Relaxed structures: Bi5SbSe2Te7

Sheets with different numbers of (001) layers were taken from layered Bi5SbSe2Te7, stacked as in the bulk. Indices refer to the conventional cell of the ordered crystal (Cm). Each sheet stands free in vacuum, and its atoms and in-plane lattice relaxed.

Bi5SbSe2Te7 (Cm), relaxed in rVV10 (our DFT code):
{"group": "Cm", "cell": {"a": 22.916, "b": 4.408, "c": 11.437, "beta": 116.53}, "sites": [["Bi", "2a", 0.066, 0, 0.8043], ["Bi", "2a", 0.0953, 0.5, 0.1886], ["Bi", "2a", 0.2385, 0.5, 0.8116], ["Bi", "2a", 0.4038, 0, 0.8182], ["Bi", "2a", 0.4287, 0.5, 0.1827], ["Sb", "2a", 0.2669, 0, 0.1965], ["Se", "2a", 0.0009, 0, 0.0025], ["Se", "2a", 0.3334, 0, 0.9995], ["Te", "2a", 0.0221, 0.5, 0.361], ["Te", "2a", 0.143, 0, 0.6384], ["Te", "2a", 0.1678, 0.5, 0.0022], ["Te", "2a", 0.1933, 0, 0.3592], ["Te", "2a", 0.3115, 0.5, 0.6405], ["Te", "2a", 0.358, 0.5, 0.3613], ["Te", "2a", 0.471, 0, 0.6335]]}

Bi5SbSe2Te7 (Cm), relaxed in r2SCAN+D3(BJ) (our DFT code):
{"group": "Cm", "cell": {"a": 22.423, "b": 4.311, "c": 11.483, "beta": 115.8}, "sites": [["Bi", "2a", 0.0725, 0, 0.8214], ["Bi", "2a", 0.0952, 0.5, 0.1779], ["Bi", "2a", 0.2601, 0, 0.183], ["Bi", "2a", 0.4059, 0, 0.8166], ["Bi", "2a", 0.4329, 0.5, 0.1911], ["Sb", "2a", 0.2344, 0.5, 0.8084], ["Se", "2a", 0.1665, 0.5, 0.0004], ["Se", "2a", 0.4991, 0.5, 0.9973], ["Te", "2a", 0.027, 0.5, 0.3577], ["Te", "2a", 0.1445, 0, 0.6477], ["Te", "2a", 0.1864, 0, 0.3506], ["Te", "2a", 0.3085, 0.5, 0.6508], ["Te", "2a", 0.3322, 0, 0.9974], ["Te", "2a", 0.3547, 0.5, 0.3516], ["Te", "2a", 0.4802, 0, 0.6481]]}

A sheet of Bi5SbSe2Te7 (Cm), 1 layer, relaxed in HSE06+D3 (VASP):
15
Lattice="11.3486 0.0022 0 -0.8088 4.2054 0 0 0 20.4463" pbc="T T F"
Te 5.653 3.268 6.55
Te 2.492 0.479 6.596
Te 9.656 1.857 6.56
Sb 4.879 0.938 8.205
Bi 0.759 2.326 8.303
Bi 8.079 3.734 8.344
Se 0 0 10.167
Se 7.301 1.404 10.202
Te 3.262 2.808 10.164
Bi 9.73 1.871 12.053
Bi 5.744 3.285 12.095
Bi 2.404 0.462 12.177
Te 4.892 0.941 13.823
Te 8.177 3.753 13.832
Te 0.752 2.325 13.896

A sheet of Bi5SbSe2Te7 (Cm), 1 layer, relaxed in rVV10 (our DFT code):
15
Lattice="11.5663 0.0006 0 -0.825 4.2893 0 0 0 20.4463" pbc="T T F"
Te 2.526 0.486 6.505
Te 9.837 1.892 6.48
Te 5.776 3.335 6.462
Sb 4.975 0.957 8.16
Bi 0.771 2.372 8.252
Bi 8.236 3.808 8.311
Se 0.002 0 10.172
Se 7.438 1.431 10.201
Te 3.321 2.863 10.17
Bi 9.92 1.908 12.085
Bi 5.852 3.35 12.142
Bi 2.447 0.471 12.223
Te 4.987 0.959 13.912
Te 8.336 3.827 13.91
Te 0.764 2.371 13.981

A sheet of Bi5SbSe2Te7 (Cm), 1 layer, relaxed in r2SCAN+D3(BJ) (our DFT code):
15
Lattice="11.3803 0.0013 0 -0.8114 4.2189 0 0 0 20.4463" pbc="T T F"
Te 9.681 1.862 6.545
Te 5.672 3.278 6.528
Te 2.49 0.479 6.577
Sb 4.889 0.94 8.195
Bi 0.757 2.333 8.297
Bi 8.1 3.745 8.341
Se 11.379 0.001 10.169
Se 7.326 1.409 10.203
Te 3.269 2.816 10.166
Bi 9.761 1.877 12.06
Bi 5.761 3.295 12.099
Bi 2.412 0.464 12.184
Te 4.908 0.944 13.839
Te 8.199 3.764 13.847
Te 0.759 2.334 13.916

A sheet of Bi5SbSe2Te7 (Cm), 2 layers, relaxed in HSE06+D3 (VASP):
30
Lattice="11.3648 0.0027 0 -0.8098 4.2104 0 0 0 30.676" pbc="T T F"
Te 2.498 0.48 6.541
Te 9.671 1.86 6.503
Te 5.661 3.272 6.497
Sb 4.887 0.94 8.148
Bi 0.761 2.329 8.242
Bi 8.094 3.74 8.284
Se 0.002 0 10.104
Se 7.312 1.406 10.139
Te 3.263 2.811 10.105
Bi 9.743 1.874 11.981
Bi 5.751 3.289 12.025
Bi 2.409 0.463 12.11
Te 4.902 0.943 13.76
Te 0.751 2.328 13.828
Te 8.183 3.757 13.758
Te 7.382 1.42 16.892
Te 3.195 2.798 16.857
Te 10.548 4.212 16.854
Sb 9.773 1.88 18.512
Bi 2.421 0.466 18.642
Bi 5.647 3.269 18.597
Se 4.888 0.94 20.459
Se 0.831 2.343 20.492
Te 8.152 3.751 20.456
Bi 3.263 2.811 22.339
Bi 0.079 0.015 22.387
Bi 7.288 1.402 22.465
Te 2.518 0.484 24.116
Te 9.781 1.881 24.11
Te 5.636 3.267 24.18

A sheet of Bi5SbSe2Te7 (Cm), 2 layers, relaxed in rVV10 (our DFT code):
30
Lattice="11.6137 0.0001 0 -0.8285 4.3075 0 0 0 30.676" pbc="T T F"
Te 5.801 3.35 6.447
Te 2.54 0.489 6.486
Te 9.878 1.9 6.465
Sb 5 0.962 8.133
Bi 0.777 2.384 8.223
Bi 8.274 3.825 8.287
Se 0.001 0.001 10.138
Te 3.332 2.875 10.14
Se 7.465 1.436 10.171
Bi 9.957 1.915 12.037
Bi 5.872 3.363 12.1
Bi 2.461 0.474 12.174
Te 5.008 0.963 13.883
Te 0.769 2.382 13.933
Te 8.36 3.842 13.864
Te 0.005 0 16.745
Te 3.268 2.862 16.747
Te 7.525 1.447 16.769
Sb 9.984 1.92 18.445
Bi 5.767 3.342 18.526
Bi 2.477 0.476 18.582
Se 5 0.961 20.434
Te 8.326 3.834 20.433
Se 0.852 2.397 20.46
Bi 3.335 2.874 22.338
Bi 0.08 0.015 22.4
Bi 7.444 1.431 22.482
Te 2.577 0.495 24.154
Te 10 1.923 24.159
Te 5.756 3.34 24.227

A sheet of Bi5SbSe2Te7 (Cm), 2 layers, relaxed in r2SCAN+D3(BJ) (our DFT code):
30
Lattice="11.3962 0.0007 0 -0.8128 4.226 0 0 0 30.676" pbc="T T F"
Te 2.495 0.48 6.514
Te 9.693 1.864 6.483
Te 5.679 3.283 6.468
Sb 4.898 0.942 8.129
Bi 0.76 2.337 8.228
Bi 8.114 3.752 8.275
Se -0.001 0 10.097
Se 7.331 1.41 10.133
Te 3.27 2.82 10.099
Bi 9.772 1.879 11.975
Bi 5.767 3.3 12.022
Bi 2.417 0.465 12.106
Te 4.918 0.946 13.77
Te 0.757 2.337 13.834
Te 8.206 3.769 13.763
Te 10.579 4.226 16.846
Te 7.392 1.422 16.881
Te 3.202 2.807 16.851
Sb 9.794 1.884 18.513
Bi 2.427 0.467 18.648
Bi 5.657 3.279 18.602
Se 4.903 0.943 20.469
Se 0.84 2.353 20.501
Te 8.172 3.763 20.467
Bi 0.082 0.016 22.397
Bi 3.276 2.821 22.354
Bi 7.31 1.406 22.481
Te 2.527 0.486 24.137
Te 9.814 1.888 24.131
Te 5.657 3.279 24.208
